Relaxed structures: Hf6GaP2

Films of Hf6GaP2 with (10-10) faces were cut to different thicknesses. Each has the bulk's composition, and bare surfaces. Indices refer to the conventional cell of the ordered crystal (P-62m). The in-plane lattice was held at the bulk's, and all atoms relaxed.

Hf6GaP2 (P-62m), relaxed in PBEsol:
{"group": "P-62m", "cell": {"a": 7.106, "c": 3.714}, "sites": [["Ga", "1a", 0, 0, 0], ["Hf", "3f", 0, 0.4126, 0], ["Hf", "3g", 0, 0.7414, 0.5], ["P", "2d", "1/3", "2/3", 0.5]]}

The (10-10) surface of Hf6GaP2 (P-62m), 6.2 Å film, relaxed in r2SCAN:
9
Lattice="7.148 0 0 0 3.7554 0 0 0 18.0787" pbc="T T F"
Hf 5.241 0 6.727
P 0.02 1.878 7.144
Hf 2.65 1.878 7.243
Hf 0.59 0 9.039
Ga 3.356 0 9.039
Hf 5.251 1.878 9.039
Hf 2.65 1.878 10.836
P 0.02 1.878 10.934
Hf 5.241 0 11.352

The (10-10) surface of Hf6GaP2 (P-62m), 6.2 Å film, relaxed in PBEsol:
9
Lattice="7.1059 0 0 0 3.7145 0 0 0 18.0787" pbc="T T F"
Hf 5.208 0 6.739
P 0.018 1.857 7.159
Hf 2.626 1.857 7.248
Hf 0.6 0 9.039
Ga 3.34 0 9.039
Hf 5.229 1.857 9.039
Hf 2.626 1.857 10.831
P 0.018 1.857 10.92
Hf 5.208 0 11.34

The (10-10) surface of Hf6GaP2 (P-62m), 12.3 Å film, relaxed in r2SCAN:
18
Lattice="7.148 0 0 0 3.7554 0 0 0 24.2326" pbc="T T F"
Hf 5.267 0 6.706
P 0.036 1.878 7.173
Hf 2.655 1.878 7.194
Ga 3.449 0 8.903
Hf 0.612 0 9.09
Hf 5.333 1.878 9.076
Hf 2.664 1.878 10.621
P 7.133 1.878 11.077
Hf 5.017 0 11.581
Hf 1.443 0 12.651
P 3.559 1.878 13.156
Hf 6.238 1.878 13.611
Hf 4.186 0 15.143
Hf 1.759 1.878 15.157
Ga 7.023 0 15.33
Hf 6.229 1.878 17.038
P 3.61 1.878 17.06
Hf 1.693 0 17.526

The (10-10) surface of Hf6GaP2 (P-62m), 12.3 Å film, relaxed in PBEsol:
18
Lattice="7.1059 0 0 0 3.7145 0 0 0 24.2326" pbc="T T F"
Hf 5.237 0 6.739
P 0.035 1.857 7.211
Hf 2.629 1.857 7.209
Ga 3.426 0 8.915
Hf 0.611 0 9.115
Hf 5.308 1.857 9.095
Hf 2.646 1.857 10.634
P 7.092 1.857 11.086
Hf 4.991 0 11.591
Hf 1.439 0 12.642
P 3.539 1.857 13.146
Hf 6.199 1.857 13.599
Hf 4.164 0 15.117
Hf 1.755 1.857 15.137
Ga 6.979 0 15.318
P 3.588 1.857 17.022
Hf 6.182 1.857 17.023
Hf 1.684 0 17.494

The (10-10) surface of Hf6GaP2 (P-62m), 18.5 Å film, relaxed in r2SCAN:
27
Lattice="7.148 0 0 0 3.7554 0 0 0 30.3865" pbc="T T F"
Hf 5.284 0 6.689
P 0.048 1.878 7.155
Hf 2.666 1.878 7.178
Ga 3.463 0 8.881
Hf 0.62 0 9.077
Hf 5.346 1.878 9.064
Hf 2.67 1.878 10.592
P 0 1.878 11.073
Hf 5.014 0 11.559
Hf 1.46 0 12.635
P 3.549 1.878 13.137
Hf 6.206 1.878 13.598
Hf 4.18 0 15.193
Ga 7.125 0 15.193
Hf 1.818 1.878 15.193
Hf 6.206 1.878 16.789
P 3.549 1.878 17.25
Hf 1.46 0 17.752
Hf 5.014 0 18.827
P 0 1.878 19.313
Hf 2.67 1.878 19.794
Hf 0.62 0 21.31
Hf 5.346 1.878 21.322
Ga 3.463 0 21.506
P 0.048 1.878 23.231
Hf 2.666 1.878 23.208
Hf 5.284 0 23.697

The (10-10) surface of Hf6GaP2 (P-62m), 18.5 Å film, relaxed in PBEsol:
27
Lattice="7.1059 0 0 0 3.7145 0 0 0 30.3865" pbc="T T F"
Hf 5.253 0 6.74
P 0.046 1.857 7.212
Hf 2.64 1.857 7.214
Ga 3.441 0 8.912
Hf 0.619 0 9.12
Hf 5.321 1.857 9.102
Hf 2.653 1.857 10.625
P 0.001 1.857 11.099
Hf 4.988 0 11.585
Hf 1.456 0 12.646
P 3.529 1.857 13.149
Hf 6.166 1.857 13.598
Hf 4.152 0 15.193
Ga 7.082 0 15.193
Hf 1.816 1.857 15.193
Hf 6.166 1.857 16.789
P 3.529 1.857 17.237
Hf 1.456 0 17.741
Hf 4.988 0 18.802
P 0.001 1.857 19.287
Hf 2.653 1.857 19.762
Hf 0.619 0 21.267
Hf 5.321 1.857 21.285
Ga 3.441 0 21.474
P 0.046 1.857 23.175
Hf 2.64 1.857 23.173
Hf 5.253 0 23.646
